Relaxed structures: Rb2PtI6

In Rb2PtI6, a fraction x of the Rb atoms was replaced by Cs. Every composition used one cell of 9 atoms with 2 of these sites, and the atoms and the lattice relaxed.

Rb2PtI6 (Fm-3m), relaxed in LDA (Quantum ESPRESSO):
{"group": "Fm-3m", "cell": {"a": 10.863}, "sites": [["I", "24e", 0, 0, 0.2442], ["Pt", "4a", 0, 0, 0], ["Rb", "8c", 0.25, 0.25, 0.25]]}

Rb2PtI6 (Fm-3m), relaxed in LAK (VASP):
{"group": "Fm-3m", "cell": {"a": 11.424}, "sites": [["I", "24e", 0, 0, 0.2387], ["Pt", "4a", 0, 0, 0], ["Rb", "8c", 0.25, 0.25, 0.25]]}

Rb2PtI6 (Fm-3m), relaxed in BLYP (SIESTA):
{"group": "Fm-3m", "cell": {"a": 11.627}, "sites": [["I", "24e", 0, 0, 0.2388], ["Pt", "4a", 0, 0, 0], ["Rb", "8c", 0.25, 0.25, 0.25]]}

CsRbPtI6 (F-43m), relaxed in r2SCAN (VASP):
{"group": "F-43m", "cell": {"a": 11.473}, "sites": [["Cs", "4d", 0.25, 0.25, 0.75], ["I", "24f", 0, 0, 0.2351], ["Pt", "4a", 0, 0, 0], ["Rb", "4c", 0.25, 0.25, 0.25]]}

CsRbPtI6 (F-43m), relaxed in LDA (Quantum ESPRESSO):
{"group": "F-43m", "cell": {"a": 10.93}, "sites": [["Cs", "4d", 0.25, 0.25, 0.75], ["I", "24f", 0, 0, 0.243], ["Pt", "4a", 0, 0, 0], ["Rb", "4c", 0.25, 0.25, 0.25]]}

CsRbPtI6 (F-43m), relaxed in LAK (VASP):
{"group": "F-43m", "cell": {"a": 11.522}, "sites": [["Cs", "4c", 0.25, 0.25, 0.25], ["I", "24f", 0, 0, 0.2372], ["Pt", "4a", 0, 0, 0], ["Rb", "4d", 0.25, 0.25, 0.75]]}

CsRbPtI6 (F-43m), relaxed in BLYP (SIESTA):
{"group": "F-43m", "cell": {"a": 11.726}, "sites": [["Cs", "4d", 0.25, 0.25, 0.75], ["I", "24f", 0, 0, 0.2371], ["Pt", "4a", 0, 0, 0], ["Rb", "4c", 0.25, 0.25, 0.25]]}

Cs2PtI6 (Fm-3m), relaxed in LDA (Quantum ESPRESSO):
{"group": "Fm-3m", "cell": {"a": 10.988}, "sites": [["Cs", "8c", 0.25, 0.25, 0.25], ["I", "24e", 0, 0, 0.242], ["Pt", "4a", 0, 0, 0]]}

Cs2PtI6 (Fm-3m), relaxed in BLYP (SIESTA):
{"group": "Fm-3m", "cell": {"a": 11.824}, "sites": [["Cs", "8c", 0.25, 0.25, 0.25], ["I", "24e", 0, 0, 0.2354], ["Pt", "4a", 0, 0, 0]]}
